Computed properties of Bi8S9 (R-3m)

This crystal was modelled from Bi8Te9 (R-3m) by replacing Te by S.

Method
The geometry is from r2SCAN+D3(BJ) (our DFT code, 500 eV cutoff) under symmetry constraints. Values from rVV10 (our DFT code) follow a separate relaxation.

Computing times, on virtual CPUs of a shared Intel Xeon (Granite Rapids) server
Method | k-points | One run
r2SCAN+D3(BJ) (our DFT code) | 6×6×6 | 2.3 min on 4 CPUs
r2SCAN+D3(BJ) (VASP) | 6×6×6 | not given
rVV10 (our DFT code) | 6×6×6 | 3.1 min on 2 CPUs
HSE06+D3(BJ) (our DFT code) | 3×3×3 | 2.2 min on 8 CPUs
One run is the wall time to compute the 17-atom cell from scratch, at fixed geometry with those k-points, plus any analysis of its bands, orbitals and charges, which differs between methods.

The formation energy's elemental references include the S8 molecule.

Structure
The crystal is trigonal (R-3m). Its primitive cell in fractional coordinates:
a, b, c = 4.071, 4.071, 32.195 Å; α, β, γ = 93.63°, 93.63°, 60°
S 0.7002 0.7002 0.1005
S 0.5376 0.5376 0.6129
S 0.9381 0.9381 0.8142
S 0.2998 0.2998 0.8995
S 0.4624 0.4624 0.3871
S 0.7623 0.7623 0.2868
S 0 0 0
S 0.2377 0.2377 0.7132
S 0.0619 0.0619 0.1858
Bi 0.8238 0.8238 0.4715
Bi 0.1141 0.1141 0.3423
Bi 0.6477 0.6477 0.943
Bi 0.5904 0.5904 0.7713
Bi 0.4096 0.4096 0.2287
Bi 0.3523 0.3523 0.057
Bi 0.1762 0.1762 0.5285
Bi 0.8859 0.8859 0.6577

Properties
Property | Method and value
Formation energy (eV/atom) | r2SCAN+D3(BJ) gives −0.425, rVV10 gives −0.431
Volume per atom (Å³) | r2SCAN+D3(BJ) gives 27.11, rVV10 gives 27.88

It has no band gap in r2SCAN+D3(BJ).